Computed properties of Mg6CuGa2 (P-62m)

Mg6CuGa2 was derived from Mg6PtGa2 (P-62m) by replacing Pt by Cu.

Our DFT code relaxed the cell in r2SCAN, with our DFT code's soft PAW datasets, plane waves to 500 eV, Gaussian smearing of 0.1 eV. A copy was also relaxed with PBEsol (our DFT code), the machine-learned potential PET-OMat-S and MS-B86bl (VASP).

Computing times, on virtual CPUs of a shared AMD EPYC server
Method | k-points | One run
r2SCAN (our DFT code) | 5×5×9 | 48 s on 1 CPU
r2SCAN (VASP) | 5×5×9 | not given
PBEsol (our DFT code) | 5×5×9 | 31 s on 1 CPU
TPSS (VASP) | 5×5×9 | not given
MS-B86bl (VASP) | 5×5×9 | not given
HSE06 (our DFT code) | 5×5×9 | 2.8 min on 6 CPUs
PET-OMat-S | n/a | under 1 s on 1 CPU
One run is the wall time to compute the 9-atom cell from scratch, at fixed geometry with those k-points, plus any analysis of its bands, orbitals and charges, which differs between methods.

MS-B86bl is a meta-GGA “made simple”, meant for molecules on metals. The density of states is a broadened average over interpolated bands, and can be 20% or more from the value at the Fermi level itself.

Property | Method and value
Formation energy (eV/atom) | r2SCAN gives −0.119, PBEsol gives −0.118, PET-OMat-S gives −0.127, MS-B86bl gives −0.125
Volume per atom (Å³) | r2SCAN gives 18.85, PBEsol gives 18.78, PET-OMat-S gives 19.38, MS-B86bl gives 19.49
Bulk modulus (GPa) | PBEsol gives 52, PET-OMat-S gives 50
Density of states at E_F (states/eV per atom) | r2SCAN gives 0.35, PBEsol gives 0.39, MS-B86bl gives 0.39
Highest phonon at Γ (cm⁻¹) | PBEsol gives 260, PET-OMat-S gives 256

It has no band gap in r2SCAN. It has none in HSE06 either. Local-orbital PBEsol in the program CP2K has no result, as its relaxation didn't settle in 14 steps.

At 0 K, PBEsol finds an imaginary vibration in a supercell of 144 atoms, which may only come from too few k-points.

data_Mg6CuGa2
_symmetry_space_group_name_H-M 'P-62m'
_symmetry_Int_Tables_number 189
_cell_length_a 7.794
_cell_length_b 7.794
_cell_length_c 3.225
_cell_angle_alpha 90
_cell_angle_beta 90
_cell_angle_gamma 120
loop_
_atom_site_label
_atom_site_fract_x
_atom_site_fract_y
_atom_site_fract_z
Mg1 0 0.3789 0
Mg2 0 0.731 0.5
Ga1 0.3333 0.6667 0.5
Cu1 0 0 0